Tetragonal CuGaSn from first principles

CuGaSn was built from CuGaAl (P4/nmm) by replacing Al by Sn.

We optimised the atoms and lattice with plane-wave r2SCAN, keeping the symmetry. For comparison we relaxed it with PBEsol.

Computing times, on virtual CPUs of a shared AMD EPYC server
Method | k-points | One run
r2SCAN | 9×9×6 | 46 s on 1 CPU
PBEsol | 9×9×6 | 31 s on 1 CPU
r2SCAN+SOC | 9×9×6 | 50 s on 2 CPUs
HSE06 | 7×7×5 | 47 s on 4 CPUs
One run is the wall time to compute the 6-atom cell from scratch, at fixed geometry with those k-points, plus any analysis of its bands, orbitals and charges, which differs between methods.

The plasma energy is the unscreened one, from the bands' slopes on the Fermi surface, which was sampled on a fine grid of its own, and not on the k-mesh. It is not the plasmon's energy, which is shifted by transitions between bands. Among metals that have been measured, Drude fits to optical data mostly come within 10% of such values for simple and noble metals. They are up to about 40% lower for transition metals and their compounds, and lower still for strongly correlated ones. The mean over directions is a root mean square. The resistivity is only the part that phonons cause in a perfect, ordered crystal, by the Boltzmann equation with harmonic phonons and no thermal expansion. In tests, half of 74 compounds measured 1.1 to 2 times r2SCAN's value, or 1.2 to 2.1 times PBEsol's, in part from their defects. A quarter measured more, carbides often several times as much, and a few about a third less than was computed. The mean over directions is the inverse of the mean conductivity, and is near a polycrystal's value.

The crystal is tetragonal (P4/nmm). Its primitive cell in POSCAR format:
CuGaSn
1.0
4.3523 0 0
0 4.3523 0
0 0 6.0239
Sn Cu Ga
2 2 2
Direct
0 0 0.5
0.5 0.5 0.5
0.5 0 0.2199
0 0.5 0.7801
0 0 0
0.5 0.5 0

Formation energy (eV/atom): r2SCAN gives 0.031, PBEsol gives −0.028
Volume per atom (Å³): r2SCAN gives 19.02, PBEsol gives 18.79
Resistivity from phonons at 300 K (mean over directions), in μΩ cm: r2SCAN gives 10.33, PBEsol gives 9.78
Drude plasma energy (mean over directions), in eV: r2SCAN gives 7.76, PBEsol gives 7.79

It has no band gap in r2SCAN. It has none in HSE06 either.

At 0 K, r2SCAN finds no imaginary vibration in a supercell of 108 atoms. In r2SCAN it is unstable against its elements.